Relaxed structures: Co2Pt3Cu2

In Co2Pt3Cu2, every Co atom was replaced by Al, Rh or Ir. Each began in the structure of Co2Pt3Cu2, and the atoms and the lattice relaxed within its symmetry.

Al2Pt3Cu2 (R3m), relaxed in PBEsol (Quantum ESPRESSO):
{"group": "R3m", "cell": {"a": 2.79, "c": 43.263}, "sites": [["Al", "3a", 0, 0, 0.1445], ["Al", "3a", 0, 0, 0.7155], ["Cu", "3a", 0, 0, 0.5679], ["Cu", "3a", 0, 0, 0.857], ["Pt", "3a", 0, 0, 0.0034], ["Pt", "3a", 0, 0, 0.282], ["Pt", "3a", 0, 0, 0.4296]]}

Rh2Pt3Cu2 (R3m), held on the lattice of Co2Pt3Cu2, relaxed in PBEsol (Quantum ESPRESSO) (doubtful):
{"group": "R3m", "cell": {"a": 2.661, "c": 44.347}, "sites": [["Cu", "3a", 0, 0, 0.1408], ["Cu", "3a", 0, 0, 0.4324], ["Pt", "3a", 0, 0, 0.0009], ["Pt", "3a", 0, 0, 0.5689], ["Pt", "3a", 0, 0, 0.7196], ["Rh", "3a", 0, 0, 0.2847], ["Rh", "3a", 0, 0, 0.8527]]}
